Magnetic moments of Na2NdMnP2 (C2/c)

The starting structure is that of Na3AlAs2 (Ibam), with the Na on one of its sites replaced by Nd, Al replaced by Mn, and As replaced by P.

Method
VASP relaxed the atoms and the lattice in PBE, with PBE PAW potentials (Na_pv, P, Mn_pv, Nd_3), a 520 eV cutoff, Gaussian smearing of 0.1 eV and 4×4×4 k-points along the computed cell's own vectors. The spins are collinear and spin–orbit coupling is left out, so no moment has an orbital part. An atom's moment is the part within a sphere round it, so the atoms' moments needn't add up to the cell's. In a test, such moments on V to Ni lay typically 0.2 to 0.4 μB from measured ordered moments. In a test, a search of spin orders like the one below ended with antiparallel spins for three in four known antiferromagnets, and with parallel ones for seven in eight ferromagnets.

Computing times, on virtual CPUs of a shared server
Method | k-points | Work | Runs | Total CPU time
PBE (VASP) | 4×4×4 | 1 cell of 24 atoms, relaxed | 19 | 20 h
A total includes any relaxation, mostly from another method's geometry, and further runs for band edges, spin states, other properties or references, whose cells and meshes can differ.

The 4f electrons of Nd are frozen in the core, as in Nd³⁺, so no computed moment includes theirs. By Hund's rules the free ion has 3.27 μB, from spin and orbit together, and a crystal's field can lower that. The PBE formation energy is against the pure elements, each relaxed by the same method, and has no fitted corrections. In a test on known compounds, such values lay typically 0.05 eV per atom from measured enthalpies, and over 0.18 in one case of ten. It doesn't show whether the crystal is stable against other compounds.

Structure
The crystal is monoclinic, C2/c (No. 15), with a = 14.980 Å, b = 6.186 Å, c = 13.761 Å, β = 117.3°. These and the sites are of the conventional cell, and the computed one has 24 atoms.

Element | Site | Position | Spin moment in PBE, without the 4f electrons of Nd (μB)
Na | 8f | 0.3016, 0.0133, 0.5714 | 0.00
Na | 8f | 0.1982, 0.0172, 0.7690 | 0.00
P | 8f | 0.0977, 0.0191, 0.3993 | 0.00
P | 8f | 0.4019, 0.0199, 0.3020 | 0.00
Mn | 4e | 0, 0.2690, 1/4 | −3.43
Mn | 4e | 0, 0.2316, 3/4 | 3.43
Nd | 8f | 0.0114, 0.2498, 0.0057 | 0.00

Results
Net spin moment of the 24-atom cell, without the 4f electrons of Nd: PBE gives 0.08 μB
Formation energy: PBE gives −0.504 eV/atom
Volume: PBE gives 23.62 Å³ per atom

In PBE the state given has antiparallel spins that cancel, and no gap or one of under 0.1 eV. Its spins started with sizes of 4 μB on Mn. The cell was doubled to hold this order. The crystal was first relaxed from a start with parallel spins, and two other patterns of signs were then tried at that geometry. The lower lay 5 meV per atom of Mn below the first state, so it was relaxed in its turn and is the one given. The first had parallel spins, with a net moment of 16.11 μB for this cell. So small a difference leaves the true order open. The relaxation kept the symmetry of the atoms and their starting spins. Any distortions of under 0.02 Å were then averaged out. The crystal started in the space group Ibam and ended in C2/c. That change may belong to this one state at 0 K, and need not be seen in a sample.